Relaxed structures from a DFT study of Mn on Al's site in AlN (P63mc)

They can include metastable forms, forms that only their symmetry keeps from distorting, and reference structures, such as a clean host or a free molecule. Many lattices were held, and may come from another functional.

A supercell with the defect (35 Al, 1 Mn and 36 N atoms, charge +2, net moment 2 μB), relaxed in r2SCAN:
72
Lattice="9.3154 0 0 4.6577 8.0673 0 0 0 9.952" pbc="T T T"
Al 3.142 1.827 0.029
Al 6.175 1.827 0.029
Al 4.658 4.481 0.011
Al 7.715 4.495 0.029
Al 10.917 4.495 0.029
Al 6.199 7.121 0.029
Al 12.433 7.121 0.029
Al 9.316 7.17 0.021
N 9.316 1.792 1.804
N 3.109 1.795 1.904
N 6.208 1.795 1.904
N 4.658 4.481 1.906
N 7.76 4.482 1.904
N 10.873 4.482 1.904
N 6.21 7.166 1.904
N 9.316 7.17 1.912
N 12.422 7.166 1.905
Al 1.599 0.869 2.497
Al 4.659 0.89 2.51
Al 7.718 0.869 2.497
Al 3.113 3.589 2.513
Al 6.204 3.589 2.513
Al 9.316 3.638 2.496
Al 4.658 6.266 2.513
Al 7.768 6.277 2.51
Al 10.864 6.276 2.51
N 1.546 0.9 4.378
N 4.658 0.897 4.401
N 7.771 0.9 4.378
N 3.106 3.585 4.402
N 6.211 3.584 4.402
N 9.316 3.577 4.378
N 4.659 6.274 4.402
N 7.763 6.273 4.401
N 10.87 6.273 4.401
Al 3.11 1.796 4.982
Al 6.207 1.796 4.982
Al 9.316 1.792 4.966
Al 4.658 4.481 4.989
Al 7.758 4.482 4.982
Al 10.874 4.482 4.982
Al 6.21 7.165 4.982
Al 9.316 7.17 4.988
Al 12.423 7.165 4.982
N 3.101 1.789 6.892
N 6.216 1.789 6.892
N 9.316 1.792 6.869
N 4.658 4.481 6.886
N 7.768 4.478 6.892
N 10.864 4.478 6.892
N 6.211 7.176 6.892
N 9.316 7.17 6.886
N 12.421 7.176 6.892
Al 1.548 0.899 7.41
Al 7.769 0.899 7.409
Al 9.316 3.578 7.41
Al 4.658 0.89 7.461
Al 3.11 3.587 7.463
Al 6.207 3.587 7.463
Al 4.658 6.269 7.463
Al 7.769 6.277 7.461
Al 10.864 6.277 7.461
N 1.496 0.929 9.39
N 4.658 0.893 9.369
N 7.822 0.929 9.39
N 9.316 3.518 9.39
N 3.108 3.586 9.366
N 6.209 3.586 9.366
N 4.658 6.271 9.366
N 7.766 6.275 9.369
N 10.867 6.275 9.369
Mn 9.316 1.792 9.938

A supercell with the defect (95 Al, 1 Mn and 96 N atoms, charge +2, net moment 2 μB), relaxed in r2SCAN:
192
Lattice="12.4205 0 0 6.2102 10.7565 0 0 0 14.928" pbc="T T T"
Al 3.147 1.829 0.027
Al 6.21 1.796 0.006
Al 9.273 1.828 0.027
Al 4.67 4.489 0.008
Al 7.751 4.49 0.007
Al 10.817 4.501 0.026
Al 14.025 4.5 0.027
Al 6.211 7.157 0.007
Al 9.314 7.17 0.005
Al 12.42 7.175 0.012
Al 15.528 7.169 0.006
Al 7.754 9.807 0.026
Al 17.087 9.805 0.027
Al 10.871 9.857 0.012
Al 13.969 9.857 0.012
N 12.42 1.792 1.801
N 3.106 1.795 1.903
N 6.21 1.793 1.9
N 9.313 1.795 1.903
N 4.657 4.481 1.903
N 7.763 4.481 1.903
N 10.865 4.481 1.902
N 13.976 4.481 1.903
N 6.21 7.171 1.903
N 9.315 7.17 1.9
N 12.42 7.169 1.906
N 15.525 7.17 1.9
N 7.761 9.857 1.902
N 10.866 9.86 1.905
N 13.974 9.86 1.905
N 17.079 9.857 1.903
Al 1.598 0.87 2.5
Al 4.669 0.892 2.505
Al 7.752 0.892 2.505
Al 10.822 0.87 2.5
Al 3.116 3.592 2.513
Al 6.21 3.587 2.501
Al 9.305 3.592 2.512
Al 12.42 3.638 2.5
Al 4.659 6.274 2.501
Al 7.762 6.274 2.501
Al 10.866 6.287 2.505
Al 13.975 6.286 2.505
Al 6.211 8.952 2.512
Al 9.325 8.956 2.505
Al 12.42 8.964 2.503
Al 15.516 8.956 2.505
N 1.542 0.903 4.376
N 4.656 0.898 4.395
N 7.766 0.898 4.395
N 10.879 0.903 4.376
N 3.105 3.586 4.397
N 6.211 3.586 4.395
N 9.316 3.586 4.397
N 12.421 3.573 4.376
N 4.658 6.275 4.395
N 7.764 6.275 4.395
N 10.869 6.273 4.395
N 13.973 6.273 4.395
N 6.211 8.964 4.397
N 9.314 8.966 4.395
N 12.421 8.964 4.396
N 15.528 8.966 4.395
Al 3.108 1.795 4.991
Al 6.21 1.794 4.992
Al 9.312 1.796 4.991
Al 12.42 1.793 5.002
Al 4.661 4.484 4.992
Al 7.76 4.484 4.992
Al 10.864 4.483 4.991
Al 13.977 4.483 4.991
Al 6.21 7.167 4.992
Al 9.314 7.17 4.991
Al 12.42 7.172 4.991
Al 15.527 7.17 4.992
Al 7.762 9.856 4.991
Al 10.869 9.859 4.991
Al 13.972 9.859 4.991
Al 17.079 9.856 4.991
N 3.101 1.791 6.885
N 6.21 1.792 6.886
N 9.318 1.791 6.885
N 12.42 1.792 6.892
N 4.656 4.481 6.887
N 7.763 4.481 6.887
N 10.87 4.48 6.885
N 13.97 4.479 6.885
N 6.21 7.172 6.887
N 9.315 7.171 6.886
N 12.42 7.17 6.886
N 15.525 7.171 6.886
N 7.762 9.863 6.885
N 10.867 9.86 6.886
N 13.973 9.86 6.887
N 17.078 9.863 6.885
Al 1.556 0.894 7.478
Al 4.659 0.895 7.474
Al 7.761 0.895 7.474
Al 10.864 0.894 7.478
Al 3.106 3.586 7.474
Al 6.21 3.585 7.475
Al 9.315 3.586 7.474
Al 12.42 3.59 7.478
Al 4.658 6.275 7.475
Al 7.763 6.275 7.475
Al 10.868 6.276 7.474
Al 13.973 6.276 7.474
Al 6.21 8.963 7.474
Al 9.317 8.963 7.474
Al 12.421 8.964 7.474
Al 15.524 8.963 7.474
N 1.555 0.895 9.382
N 4.658 0.897 9.376
N 7.764 0.897 9.376
N 10.866 0.895 9.382
N 3.105 3.586 9.377
N 6.211 3.585 9.374
N 9.317 3.586 9.377
N 12.421 3.589 9.382
N 4.658 6.275 9.374
N 7.764 6.275 9.374
N 10.868 6.275 9.376
N 13.974 6.275 9.376
N 6.211 8.965 9.377
N 9.315 8.964 9.376
N 12.421 8.964 9.373
N 15.527 8.964 9.376
Al 12.42 1.793 9.93
Al 3.111 1.795 9.953
Al 6.21 1.794 9.957
Al 9.309 1.795 9.953
Al 4.661 4.484 9.955
Al 7.76 4.484 9.955
Al 10.864 4.487 9.953
Al 13.978 4.486 9.953
Al 6.21 7.168 9.955
Al 9.315 7.171 9.957
Al 12.42 7.173 9.956
Al 15.526 7.17 9.957
Al 7.765 9.854 9.953
Al 10.87 9.859 9.956
Al 13.971 9.859 9.956
Al 17.076 9.854 9.953
N 12.42 1.792 11.848
N 3.101 1.793 11.869
N 6.21 1.792 11.862
N 9.318 1.793 11.869
N 4.658 4.482 11.858
N 7.762 4.482 11.858
N 10.87 4.478 11.87
N 13.971 4.478 11.869
N 6.21 7.171 11.858
N 9.316 7.171 11.862
N 12.42 7.17 11.859
N 15.525 7.171 11.862
N 7.761 9.863 11.87
N 10.867 9.86 11.859
N 13.973 9.86 11.859
N 17.079 9.862 11.869
Al 1.549 0.899 12.377
Al 4.662 0.892 12.437
Al 7.758 0.892 12.437
Al 10.871 0.898 12.376
Al 3.114 3.591 12.438
Al 6.21 3.586 12.44
Al 9.307 3.591 12.438
Al 12.421 3.581 12.377
Al 4.658 6.274 12.44
Al 7.763 6.274 12.441
Al 10.87 6.28 12.439
Al 13.971 6.28 12.438
Al 6.21 8.954 12.438
Al 9.321 8.962 12.439
Al 12.42 8.964 12.441
Al 15.519 8.962 12.438
N 4.645 0.894 14.343
N 7.775 0.894 14.343
N 3.11 3.589 14.342
N 6.211 3.583 14.343
N 9.312 3.588 14.342
N 4.656 6.277 14.343
N 7.766 6.277 14.343
N 10.876 6.265 14.343
N 13.965 6.265 14.343
N 6.211 8.96 14.342
N 9.311 8.975 14.343
N 12.421 8.964 14.345
N 15.53 8.975 14.343
N 1.495 0.932 14.363
N 10.925 0.93 14.363
N 12.422 3.517 14.363
Mn 12.419 1.792 14.908

A supercell with the defect (35 Al, 1 Mn and 36 N atoms, charge +2, net moment 2 μB), relaxed in HSE06 with r2SCAN's correction to the forces for the k-mesh:
72
Lattice="9.3133 0 0 4.6567 8.0656 0 0 0 9.9491" pbc="T T T"
Al 3.141 1.828 0.03
Al 6.172 1.829 0.03
Al 4.657 4.481 0.011
Al 7.712 4.495 0.03
Al 10.915 4.495 0.03
Al 6.196 7.12 0.03
Al 12.431 7.119 0.03
Al 9.314 7.17 0.022
N 9.311 1.79 1.795
N 3.105 1.793 1.904
N 6.203 1.793 1.904
N 4.654 4.479 1.905
N 7.754 4.48 1.904
N 10.867 4.48 1.904
N 6.205 7.163 1.904
N 9.311 7.167 1.911
N 12.416 7.163 1.904
Al 1.599 0.869 2.494
Al 4.656 0.891 2.509
Al 7.714 0.869 2.494
Al 3.111 3.589 2.513
Al 6.201 3.589 2.513
Al 9.313 3.639 2.494
Al 4.656 6.265 2.513
Al 7.766 6.276 2.51
Al 10.861 6.276 2.51
N 1.548 0.903 4.375
N 4.659 0.899 4.4
N 7.771 0.902 4.375
N 3.107 3.587 4.401
N 6.212 3.587 4.401
N 9.316 3.579 4.375
N 4.659 6.276 4.401
N 7.763 6.275 4.4
N 10.869 6.275 4.4
Al 3.108 1.796 4.98
Al 6.205 1.796 4.98
Al 9.314 1.793 4.962
Al 4.657 4.481 4.987
Al 7.756 4.482 4.98
Al 10.871 4.482 4.98
Al 6.208 7.165 4.98
Al 9.314 7.17 4.987
Al 12.419 7.165 4.98
N 3.097 1.787 6.89
N 6.212 1.787 6.891
N 9.311 1.79 6.863
N 4.654 4.479 6.884
N 7.764 4.476 6.89
N 10.858 4.475 6.891
N 6.206 7.173 6.89
N 9.311 7.167 6.884
N 12.415 7.173 6.89
Al 1.546 0.9 7.404
Al 7.767 0.899 7.403
Al 9.313 3.577 7.404
Al 4.656 0.89 7.459
Al 3.108 3.587 7.46
Al 6.205 3.587 7.46
Al 4.656 6.268 7.46
Al 7.766 6.276 7.459
Al 10.86 6.276 7.459
N 1.489 0.936 9.39
N 4.659 0.896 9.367
N 7.83 0.936 9.39
N 9.316 3.511 9.39
N 3.109 3.588 9.363
N 6.209 3.588 9.363
N 4.659 6.273 9.363
N 7.765 6.276 9.367
N 10.866 6.276 9.367
Mn 9.313 1.792 9.936

A supercell with the defect (35 Al, 1 Mn and 36 N atoms, charge +2, net moment 2 μB), relaxed in PBEsol with r2SCAN's correction to the forces for the k-mesh:
72
Lattice="9.3391 0 0 4.6695 8.0879 0 0 0 9.9644" pbc="T T T"
Al 3.148 1.832 0.027
Al 6.192 1.832 0.027
Al 4.67 4.494 0.01
Al 7.736 4.507 0.027
Al 10.943 4.506 0.027
Al 6.214 7.143 0.027
Al 12.465 7.143 0.027
Al 9.34 7.19 0.021
N 9.336 1.795 1.793
N 3.113 1.798 1.907
N 6.22 1.798 1.907
N 4.667 4.491 1.909
N 7.776 4.492 1.907
N 10.897 4.492 1.907
N 6.222 7.183 1.907
N 9.336 7.187 1.915
N 12.451 7.182 1.907
Al 1.599 0.873 2.496
Al 4.669 0.893 2.512
Al 7.739 0.873 2.496
Al 3.119 3.598 2.515
Al 6.219 3.598 2.515
Al 9.338 3.644 2.496
Al 4.669 6.283 2.515
Al 7.787 6.293 2.512
Al 10.891 6.293 2.512
N 1.552 0.905 4.383
N 4.672 0.902 4.408
N 7.793 0.905 4.383
N 3.115 3.597 4.409
N 6.229 3.597 4.409
N 9.342 3.588 4.383
N 4.673 6.294 4.409
N 7.784 6.292 4.408
N 10.9 6.292 4.408
Al 3.116 1.801 4.987
Al 6.224 1.801 4.987
Al 9.339 1.798 4.972
Al 4.67 4.494 4.994
Al 7.779 4.494 4.987
Al 10.9 4.494 4.987
Al 6.225 7.186 4.987
Al 9.339 7.19 4.993
Al 12.454 7.186 4.987
N 3.105 1.792 6.903
N 6.229 1.792 6.903
N 9.336 1.795 6.876
N 4.667 4.491 6.894
N 7.785 4.488 6.903
N 10.888 4.488 6.903
N 6.223 7.193 6.903
N 9.336 7.187 6.895
N 12.449 7.193 6.903
Al 1.549 0.902 7.421
Al 7.789 0.902 7.421
Al 9.339 3.586 7.421
Al 4.669 0.892 7.469
Al 3.117 3.597 7.471
Al 6.221 3.597 7.471
Al 4.669 6.285 7.471
Al 7.788 6.293 7.469
Al 10.89 6.293 7.469
N 1.491 0.941 9.407
N 4.672 0.898 9.381
N 7.853 0.94 9.407
N 9.342 3.518 9.407
N 3.118 3.598 9.377
N 6.227 3.598 9.377
N 4.672 6.29 9.377
N 7.788 6.295 9.381
N 10.896 6.295 9.381
Mn 9.339 1.798 9.949
